Crystal record: Mg7Mn (Fm-3m)

Mg7Mn was modelled from Mg7Ti (Fm-3m) by replacing Ti by Mn.

How was it computed?
PBE: plane-wave DFT (VASP), gave the structure
MACE-MPA-0: machine-learned potential, relaxed for itself
r2SCAN+rVV10: meta-GGA DFT (VASP), at the PBE geometry

Computing times, on virtual CPUs of a shared server
Method | k-points | One run
PBE (VASP) | 7×7×7 | 2.7 min on 1 CPU
r2SCAN+rVV10 (VASP) | 7×7×7 | 7.8 min on 1 CPU
MACE-MPA-0 | n/a | under 1 s on 1 CPU
One run is the wall time to compute the 8-atom cell from scratch, at fixed geometry with those k-points, plus any analysis of its bands, orbitals and charges, which differs between methods.

The density of states is a broadened average over interpolated bands, and can be 20% or more from the value at the Fermi level itself. PBE: This metal's shear constants change too much with the k-mesh or smearing to give. The formation energy's elemental references include antiferromagnetic fcc Mn. Bulk Mg7Mn was computed with parallel spins. At its relaxed geometry under PBE, the lower of two antiparallel starts ends about 60 meV per magnetic atom lower, so the moment, gap and stability given are not the ground state's.

What does the calculation predict?
Property | PBE | MACE-MPA-0 | r2SCAN+rVV10
Formation energy (eV/atom) | 0.120 | 0.102 | n/a
Spin moment per atom (μB) | 0.45 | n/a | 0.53
Volume per atom (Å³) | 21.45 | 21.46 | n/a
Bulk modulus (GPa) | 38 | 43 | n/a
Density of states at E_F (states/eV per atom) | 0.68 | n/a | 0.56

It has no band gap in PBE.

What is known of its stability?
At 0 K, PBE finds no imaginary vibration at the zone centre. In PBE it is unstable against its elements.

Where are the atoms?
data_Mg7Mn
_symmetry_space_group_name_H-M 'Fm-3m'
_symmetry_Int_Tables_number 225
_cell_length_a 8.821
_cell_length_b 8.821
_cell_length_c 8.821
_cell_angle_alpha 90
_cell_angle_beta 90
_cell_angle_gamma 90
loop_
_atom_site_label
_atom_site_fract_x
_atom_site_fract_y
_atom_site_fract_z
Mg1 0 0.25 0.25
Mg2 0 0 0.5
Mn1 0 0 0